Monoclinic NiPtAg6Cu8 from first principles

NiPtAg6Cu8 was derived from PtAg3Cu4 (R3m; itself made from Ag by substitution) by replacing 50% of the Pt by Ni in an ordered pattern.

We optimised the atoms and lattice with plane-wave PBEsol, keeping the symmetry. We then ran r2SCAN+rVV10 on the result. For comparison we relaxed it with the machine-learned potential SevenNet-l3i5.

Computing times, on virtual CPUs of a shared Intel Xeon (Granite Rapids) server
Method | k-points | One run
PBEsol | 11×7×2 | 1.7 min on 8 CPUs
r2SCAN+rVV10 | 11×7×2 | 6 min on 2 CPUs
SevenNet-l3i5 | n/a | 1 s on 1 CPU
One run is the wall time to compute the 16-atom cell from scratch, at fixed geometry with those k-points, plus any analysis of its bands, orbitals and charges, which differs between methods.

The density of states is a broadened average over interpolated bands, and can be 20% or more from the value at the Fermi level itself. The properties listed below are for a state with no moment on Ni.

The crystal is monoclinic (Pm). Its primitive cell in POSCAR format:
NiPtAg6Cu8
1.0
-1.353 -2.3434 0
-4.0413 2.3333 -0.015
1.2996 -0.7503 -17.2704
Cu Ag Ni Pt
8 6 1 1
Direct
0 0.2332 0.7366
0.5 0.7522 0.7345
0 0.8743 0.6223
0.5 0.3722 0.6238
0.5 0.0039 0.5097
0 0.502 0.5102
0 0.1331 0.3972
0.5 0.6328 0.3975
0 0.9987 0.9835
0.5 0.4963 0.9872
0 0.758 0.2696
0.5 0.258 0.2697
0.5 0.8784 0.1267
0 0.3777 0.1274
0.5 0.1157 0.8526
0 0.6135 0.8517

At 0 K, SevenNet-l3i5 finds no imaginary vibration in a supercell of 64 atoms. In PBEsol it is unstable against its elements.

Formation energy (eV/atom): PBEsol gives 0.076, SevenNet-l3i5 gives 0.073
Volume per atom (Å³): PBEsol gives 13.63, SevenNet-l3i5 gives 14.47
Bulk modulus (GPa): SevenNet-l3i5 gives 124
Density of states within 0.4 eV of E_F (states/eV per atom): PBEsol gives 0.40, r2SCAN+rVV10 gives 0.36

It has no band gap in PBEsol.